Computed properties of Hf2Ta2CN3 (Pmmm)

This crystal was derived from Hf2Zr2CN3 (Pmmm; itself made from HfN by substitution) by replacing Zr by Ta.

We optimised the atoms and lattice with plane-wave r2SCAN in our DFT code, keeping the symmetry. For comparison we relaxed it with PBEsol (our DFT code).

Computing times, on virtual CPUs of a shared AMD EPYC server
Method | k-points | One run
r2SCAN (our DFT code) | 11×8×6 | 62 s on 1 CPU
PBEsol (our DFT code) | 11×8×6 | 42 s on 1 CPU
OFR2 (VASP) | 11×8×6 | not given
LAK (VASP) | 11×8×6 | not given
HSE06 (our DFT code) | 9×7×5 | 50 s on 4 CPUs
One run is the wall time to compute the 8-atom cell from scratch, at fixed geometry with those k-points, plus any analysis of its bands, orbitals and charges, which differs between methods.

The formation energy's elemental references include diamond-cubic C. The resistivity is only the part that phonons cause in a perfect, ordered crystal, by the Boltzmann equation with harmonic phonons and no thermal expansion. In tests, half of 74 compounds measured 1.1 to 2 times r2SCAN's value, or 1.2 to 2.1 times PBEsol's, in part from their defects. A quarter measured more, carbides often several times as much, and a few about a third less than was computed. Spin-orbit coupling is left out, and can matter with Hf or Ta: in tests with Ta, W, Re, Ir and Pt, leaving it out put the resistivity 4 to 36% low. With a mean free path under about 3 nm a real metal's resistivity begins to saturate. That is left out, and may be why PBEsol puts titanium's and vanadium's about 25% high. Vanadium's is 60% high in r2SCAN, which makes its coupling too strong. The mean over directions is the inverse of the mean conductivity, and is near a polycrystal's value.

The crystal is orthorhombic (Pmmm). Its primitive cell in extended XYZ format, in Å:
8
Lattice="3.1625 0 0 0 4.4892 0 0 0 6.3534" pbc="T T T"
C 1.581 0 3.177
N 0 2.245 4.785
N 0 2.245 1.569
N 1.581 0 0
Ta 0 0 4.658
Ta 0 0 1.695
Hf 1.581 2.245 3.177
Hf 1.581 2.245 0

At 0 K, r2SCAN finds no imaginary vibration in a supercell of 192 atoms, though the machine-learned potential PET-MAD-S 1.6 finds a vibration that is very soft or unstable.

Method | Formation energy (eV/atom) | Volume per atom (Å³) | Resistivity from phonons at 300 K (mean over directions), in μΩ cm | Bulk modulus (GPa)
r2SCAN | −1.370 | 11.27 | 29.5 | n/a
PBEsol | −1.364 | 11.08 | 19.9 | 305

It has no band gap in r2SCAN, and the states at the Fermi level are mainly Ta d and Hf d. It has none in HSE06 either.